Relaxed structures: Li5AgO2S

A uniaxial stress strained Li5AgO2S along [100]. Positive strain is tensile. Indices refer to the conventional cell of the ordered crystal (P4/mmm). The atoms and the rest of the lattice relaxed, so that the only stress is the imposed one.

Li5AgO2S (P4/mmm), -1.5% uniaxial strain along [100], relaxed in PBEsol (VASP):
{"group": "Pmmm", "cell": {"a": 3.725, "b": 3.781, "c": 8.16}, "sites": [["Ag", "1a", 0, 0, 0], ["Li", "1c", 0, 0, 0.5], ["Li", "2r", 0, 0.5, 0.2894], ["Li", "2s", 0.5, 0, 0.2897], ["O", "2q", 0, 0, 0.248], ["S", "1h", 0.5, 0.5, 0.5]]}

Li5AgO2S (P4/mmm), -0.75% uniaxial strain along [100], relaxed in PBEsol (VASP):
{"group": "Pmmm", "cell": {"a": 3.754, "b": 3.781, "c": 8.138}, "sites": [["Ag", "1a", 0, 0, 0], ["Li", "1c", 0, 0, 0.5], ["Li", "2r", 0, 0.5, 0.2897], ["Li", "2s", 0.5, 0, 0.2897], ["O", "2q", 0, 0, 0.2486], ["S", "1h", 0.5, 0.5, 0.5]]}

Li5AgO2S (P4/mmm), +0.75% uniaxial strain along [100], relaxed in PBEsol (VASP):
{"group": "Pmmm", "cell": {"a": 3.782, "b": 3.81, "c": 8.096}, "sites": [["Ag", "1a", 0, 0, 0], ["Li", "1c", 0, 0, 0.5], ["Li", "2r", 0, 0.5, 0.29], ["Li", "2s", 0.5, 0, 0.2899], ["O", "2q", 0, 0, 0.2497], ["S", "1h", 0.5, 0.5, 0.5]]}

Li5AgO2S (P4/mmm), +1.5% uniaxial strain along [100], relaxed in PBEsol (VASP):
{"group": "Pmmm", "cell": {"a": 3.783, "b": 3.839, "c": 8.077}, "sites": [["Ag", "1a", 0, 0, 0], ["Li", "1c", 0, 0, 0.5], ["Li", "2r", 0, 0.5, 0.2902], ["Li", "2s", 0.5, 0, 0.29], ["O", "2q", 0, 0, 0.2502], ["S", "1h", 0.5, 0.5, 0.5]]}

Li5AgO2S (P4/mmm), +1.5% uniaxial strain along [100], other dimensions held, relaxed in PBEsol (VASP):
{"group": "Pmmm", "cell": {"a": 3.782, "b": 3.839, "c": 8.117}, "sites": [["Ag", "1a", 0, 0, 0], ["Li", "1c", 0, 0, 0.5], ["Li", "2r", 0, 0.5, 0.29], ["Li", "2s", 0.5, 0, 0.2898], ["O", "2q", 0, 0, 0.2495], ["S", "1h", 0.5, 0.5, 0.5]]}
